Crystal record: Sn7SSe5Te (R3m)

This crystal was built from Ge7SSe5Te (R3m; itself made from GeSe by substitution) by replacing Ge by Sn.

Structure relaxed by r2SCAN in the program VASP. Relaxed separately: PBEsol (VASP) and the machine-learned potential PET-OMAD-S.

Computing times, on virtual CPUs of a shared AMD EPYC server
Method | k-points | One run
r2SCAN (VASP) | 7×7×7 | 6 min on 16 CPUs
PBEsol (VASP) | 7×7×7 | 3.2 min on 16 CPUs
PET-OMAD-S | n/a | under 1 s on 1 CPU
One run is the wall time to compute the 14-atom cell from scratch, at fixed geometry with those k-points, plus any analysis of its bands, orbitals and charges, which differs between methods.

Spin-orbit coupling is left out of the properties listed below, though the crystal holds Te. The formation energy's elemental references include the S8 molecule.

The crystal is trigonal (R3m). Its primitive cell in extended XYZ format, in Å:
14
Lattice="2.1275 3.6849 0 -2.1275 3.6849 0 0 -2.4566 25.0737" pbc="T T T"
S 0 2.457 12.51
Sn 0 0 0.079
Sn 0 0 21.591
Sn 0 2.457 18.026
Sn 0 4.913 14.455
Sn 0 0 11.172
Sn 0 2.457 7.195
Sn 0 4.913 3.637
Se 0 2.457 23.104
Se 0 4.913 19.539
Se 0 0 15.967
Se 0 0 5.148
Se 0 2.457 1.592
Te 0 4.913 8.963

At 0 K, PET-OMAD-S finds no imaginary vibration in a supercell of 56 atoms.

Band gap (eV): r2SCAN gives 0.26
Formation energy (eV/atom): r2SCAN gives −0.384, PBEsol gives −0.423, PET-OMAD-S gives −0.421
Volume per atom (Å³): r2SCAN gives 28.08, PBEsol gives 26.54, PET-OMAD-S gives 26.51
Bulk modulus (GPa): PET-OMAD-S gives 54

The r2SCAN gap is so narrow that the bands may be crossed or inverted.